Relaxed structures: Au2BrI

In Au2BrI, every Au atom was replaced by Ag or Hg. Each began in the structure of Au2BrI, and the atoms and the lattice relaxed within its symmetry.

Au2BrI (P42cm), relaxed in HSE06+D3(BJ) (doubtful: it relaxed to a cell whose proportions differ from the given one's by over 8%):
{"group": "P4_2cm", "cell": {"a": 4.31, "c": 12.476}, "sites": [["Au", "4d", 0.2533, 0.2533, 0.9997], ["Br", "2b", 0.5, 0.5, 0.3431], ["I", "2a", 0, 0, 0.1653]]}

Ag2BrI (P42cm), unstable to distortion according to a learned potential, relaxed in r2SCAN+D3(BJ):
{"group": "P4_2cm", "cell": {"a": 4.281, "c": 13.587}, "sites": [["Ag", "4d", 0.2504, 0.2504, 0.9991], ["Br", "2b", 0.5, 0.5, 0.3514], ["I", "2a", 0, 0, 0.1583]]}

Ag2BrI (P42cm), unstable to distortion according to a learned potential, relaxed in rVV10:
{"group": "P4_2cm", "cell": {"a": 4.347, "c": 13.352}, "sites": [["Ag", "4d", 0.2503, 0.2503, 0.9991], ["Br", "2b", 0.5, 0.5, 0.3461], ["I", "2a", 0, 0, 0.1636]]}

Ag2BrI (P42cm), unstable to distortion according to a learned potential, relaxed in HSE06+D3(BJ) (doubtful: it relaxed to a cell whose proportions differ from the given one's by over 8%):
{"group": "P4_2cm", "cell": {"a": 4.367, "c": 12.79}, "sites": [["Ag", "4d", 0.2518, 0.2518, 0.9992], ["Br", "2b", 0.5, 0.5, 0.3456], ["I", "2a", 0, 0, 0.1639]]}

Hg2BrI (P42cm), unstable to distortion according to a learned potential, relaxed in r2SCAN+D3(BJ):
{"group": "P4_2cm", "cell": {"a": 4.228, "c": 14.712}, "sites": [["Br", "2b", 0.5, 0.5, 0.3317], ["Hg", "4d", 0.2534, 0.2534, 0.0001], ["I", "2a", 0, 0, 0.1758]]}

Hg2BrI (P42cm), unstable to distortion according to a learned potential, relaxed in rVV10:
{"group": "P4_2cm", "cell": {"a": 4.317, "c": 14.506}, "sites": [["Br", "2b", 0.5, 0.5, 0.3249], ["Hg", "4d", 0.2517, 0.2517, 0.9997], ["I", "2a", 0, 0, 0.1836]]}

Hg2BrI (P42cm), unstable to distortion according to a learned potential, relaxed in HSE06+D3(BJ):
{"group": "P4_2cm", "cell": {"a": 4.214, "c": 14.282}, "sites": [["Br", "2b", 0.5, 0.5, 0.327], ["Hg", "4d", 0.2593, 0.2593, 0.0021], ["I", "2a", 0, 0, 0.1766]]}

Hg2BrI (P42cm), held on the lattice of Au2BrI, relaxed in r2SCAN+D3(BJ):
{"group": "P4_2cm", "cell": {"a": 4.243, "c": 13.284}, "sites": [["Br", "2b", 0.5, 0.5, 0.319], ["Hg", "4d", 0.2523, 0.2523, 0.9998], ["I", "2a", 0, 0, 0.1891]]}

Hg2BrI (P42cm), held on the lattice of Au2BrI, relaxed in rVV10:
{"group": "P4_2cm", "cell": {"a": 4.313, "c": 13.1}, "sites": [["Br", "2b", 0.5, 0.5, 0.312], ["Hg", "4d", 0.2502, 0.2502, 0.9993], ["I", "2a", 0, 0, 0.1973]]}

Hg2BrI (P42cm), held on the lattice of Au2BrI, relaxed in HSE06+D3(BJ) (doubtful: it relaxed to a cell whose proportions differ from the given one's by over 8%):
{"group": "P4_2cm", "cell": {"a": 4.309, "c": 12.48}, "sites": [["Br", "2b", 0.5, 0.5, 0.3004], ["Hg", "4d", 0.2835, 0.2835, 0.0122], ["I", "2a", 0, 0, 0.183]]}
